Relaxed structures: TaRhAuZn

In TaRhAuZn, every Ta atom was replaced by V or Nb. Each began in the structure of TaRhAuZn, and the atoms and the lattice relaxed within its symmetry.

TaRhAuZn (I-4m2), relaxed in PBEsol (VASP):
{"group": "I-4m2", "cell": {"a": 3.943, "c": 7.783}, "sites": [["Au", "2c", 0, 0.5, 0.25], ["Rh", "2d", 0, 0.5, 0.75], ["Ta", "2a", 0, 0, 0], ["Zn", "2b", 0, 0, 0.5]]}

TaRhAuZn (I-4m2), relaxed in BEEF-vdW (VASP):
{"group": "I-4m2", "cell": {"a": 4.032, "c": 7.871}, "sites": [["Au", "2c", 0, 0.5, 0.25], ["Rh", "2d", 0, 0.5, 0.75], ["Ta", "2a", 0, 0, 0], ["Zn", "2b", 0, 0, 0.5]]}

VRhAuZn (I-4m2), spin-polarized, relaxed in BEEF-vdW (VASP):
{"group": "I-4m2", "cell": {"a": 3.985, "c": 7.579}, "sites": [["Au", "2c", 0, 0.5, 0.25], ["Rh", "2d", 0, 0.5, 0.75], ["V", "2a", 0, 0, 0], ["Zn", "2b", 0, 0, 0.5]]}

NbRhAuZn (I-4m2), relaxed in BEEF-vdW (VASP):
{"group": "I-4m2", "cell": {"a": 4.023, "c": 7.936}, "sites": [["Au", "2c", 0, 0.5, 0.25], ["Nb", "2a", 0, 0, 0], ["Rh", "2d", 0, 0.5, 0.75], ["Zn", "2b", 0, 0, 0.5]]}

NbRhAuZn (I-4m2), relaxed in r2SCAN (VASP):
{"group": "I-4m2", "cell": {"a": 3.968, "c": 7.859}, "sites": [["Au", "2c", 0, 0.5, 0.25], ["Nb", "2a", 0, 0, 0], ["Rh", "2d", 0, 0.5, 0.75], ["Zn", "2b", 0, 0, 0.5]]}

VRhAuZn (I-4m2), held on the lattice of TaRhAuZn, spin-polarized, relaxed in PBEsol (VASP):
{"group": "I-4m2", "cell": {"a": 3.943, "c": 7.783}, "sites": [["Au", "2c", 0, 0.5, 0.25], ["Rh", "2d", 0, 0.5, 0.75], ["V", "2a", 0, 0, 0], ["Zn", "2b", 0, 0, 0.5]]}

VRhAuZn (I-4m2), held on the lattice of TaRhAuZn, spin-polarized, relaxed in BEEF-vdW (VASP):
{"group": "I-4m2", "cell": {"a": 4.032, "c": 7.872}, "sites": [["Au", "2c", 0, 0.5, 0.25], ["Rh", "2d", 0, 0.5, 0.75], ["V", "2a", 0, 0, 0], ["Zn", "2b", 0, 0, 0.5]]}

VRhAuZn (I-4m2), held on the lattice of TaRhAuZn, spin-polarized, relaxed in r2SCAN (VASP) (doubtful):
{"group": "I-4m2", "cell": {"a": 3.977, "c": 7.801}, "sites": [["Au", "2c", 0, 0.5, 0.25], ["Rh", "2d", 0, 0.5, 0.75], ["V", "2a", 0, 0, 0], ["Zn", "2b", 0, 0, 0.5]]}
